Computed properties of Ta7NbN6 (C2/m)

Ta7NbN6 was derived from Nb4N3 (I4/mmm) by replacing 87.5% of the Nb by Ta in an ordered pattern.

The geometry is from PBEsol (our DFT code, 420 eV cutoff) under symmetry constraints. Values from the hybrid HSE06 (our DFT code) and the machine-learned potential PET-OMat-S follow a separate relaxation.

Computing times, on virtual CPUs of a shared AMD EPYC server
Method | k-points | One run
PBEsol (our DFT code) | 6×6×5 | 43 s on 1 CPU
TM (VASP) | 6×6×5 | not given
r2SCAN (our DFT code) | 6×6×5 | 46 s on 1 CPU
HSE06 (our DFT code) | 6×6×5 | 79 s on 6 CPUs
HSEsol (our DFT code) | 6×6×5 | 76 s on 6 CPUs
PET-OMat-S | n/a | under 1 s on 1 CPU
PBEsol+DMFT (w2dynamics) | 8×8×6 | not given
One run is the wall time to compute the 14-atom cell from scratch, at fixed geometry with those k-points, plus any analysis of its bands, orbitals and charges, which differs between methods. DMFT's k-points and times are for primitive cells, which can have fewer atoms, and one run covers its bands and all the iterations of its loop.

HSE06 tends to make a metal's bands too wide and its moments too large, so a GGA is often nearer to measurement. The density of states is a broadened average over interpolated bands, and can be 20% or more from the value at the Fermi level itself.

The crystal is monoclinic (C2/m). Its primitive cell in extended XYZ format, in Å:
14
Lattice="-2.1769 2.1727 4.277 2.1769 -2.1727 4.277 4.3671 4.3588 0" pbc="T T T"
N -2.167 2.172 4.277
N 2.173 2.18 4.277
N 0.003 2.176 2.139
N 2.187 4.355 6.406
N 0.003 2.176 6.415
N 2.187 4.355 2.148
Ta 2.18 0.003 4.277
Ta 2.187 4.355 4.277
Ta 0.003 2.176 4.277
Ta 4.362 4.358 2.212
Ta 2.189 2.18 6.489
Ta 4.362 4.358 6.342
Ta 2.189 2.18 2.065
Nb 4.364 2.183 4.277

Property | PBEsol | HSE06 | PET-OMat-S
Formation energy (eV/atom) | −1.106 | −1.038 | −0.950
Volume per atom (Å³) | 11.59 | 11.65 | 12.01
Bulk modulus (GPa) | 330 | n/a | 299
Density of states within 0.4 eV of E_F (states/eV per atom) | 0.34 | 0.26 | n/a
Shear modulus (GPa) | 166 | n/a | 158
Debye temperature from elasticity (K) | 492 | n/a | 483

It has no band gap in PBEsol, and the states at the Fermi level are mainly Ta d. It has none in HSE06 or HSEsol either. Dynamical mean-field theory (PBEsol+DMFT in w2dynamics; U = 3.1 eV and J = 0.48 eV on Nb d; a static U of 6 eV on N p) describes the paramagnet at 600 K. Such results depend on U and J, and some true Mott insulators stay metals. The paramagnet is a Fermi liquid. It has a mass enhancement of 1.0 and no large unscreened d moment.

At 0 K, PBEsol finds no imaginary vibration at the zone centre.